Relaxed structures: RhCuAl4

In RhCuAl4, one Rh atom in 4 was replaced by Mn, Pt or Au. All runs used one cell of 24 atoms, in which the atoms and the lattice relaxed.

Mn substituting for Rh in RhCuAl4 (I422), 1 in 4, spin-polarized, relaxed in PBE (VASP):
{"group": "I422", "cell": {"a": 8.513, "c": 10.096}, "sites": [["Al", "16k", 0.0817, 0.249, 0.1264], ["Al", "16k", 0.0856, 0.2494, 0.6227], ["Cu", "4c", 0, 0.5, 0], ["Cu", "4e", 0, 0, 0.2565], ["Mn", "2b", 0, 0, 0.5], ["Rh", "2a", 0, 0, 0], ["Rh", "4d", 0, 0.5, 0.25]]}

Pt substituting for Rh in RhCuAl4 (I422), 1 in 4, relaxed in PBE (VASP):
{"group": "I422", "cell": {"a": 8.575, "c": 10.047}, "sites": [["Al", "16k", 0.0882, 0.2499, 0.1244], ["Al", "16k", 0.0888, 0.2531, 0.6266], ["Cu", "4c", 0, 0.5, 0], ["Cu", "4e", 0, 0, 0.2498], ["Pt", "2b", 0, 0, 0.5], ["Rh", "2a", 0, 0, 0], ["Rh", "4d", 0, 0.5, 0.25]]}

Au substituting for Rh in RhCuAl4 (I422), 1 in 4, relaxed in PBE (VASP):
{"group": "I422", "cell": {"a": 8.626, "c": 10.038}, "sites": [["Al", "16k", 0.0889, 0.2497, 0.1243], ["Al", "16k", 0.0925, 0.2575, 0.6298], ["Au", "2b", 0, 0, 0.5], ["Cu", "4c", 0, 0.5, 0], ["Cu", "4e", 0, 0, 0.2505], ["Rh", "2a", 0, 0, 0], ["Rh", "4d", 0, 0.5, 0.25]]}
